Relaxed structures: Fe

In pure Fe, one Fe atom in 32 was replaced by Mo or Ag. All runs used one cell of 32 atoms, in which the atoms and the lattice relaxed.

Mo substituting for Fe in Fe (Im-3m), 1 in 32, spin-polarized, relaxed in r2SCAN (VASP) (doubtful):
{"group": "Fm-3m", "cell": {"a": 11.458}, "sites": [["Fe", "4b", 0, 0, 0.5], ["Fe", "8c", 0.25, 0.25, 0.25], ["Fe", "24d", 0, 0.25, 0.25], ["Fe", "24e", 0, 0, 0.2517], ["Fe", "32f", 0.1246, 0.1246, 0.3754], ["Fe", "32f", 0.1267, 0.1267, 0.1267], ["Mo", "4a", 0, 0, 0]]}
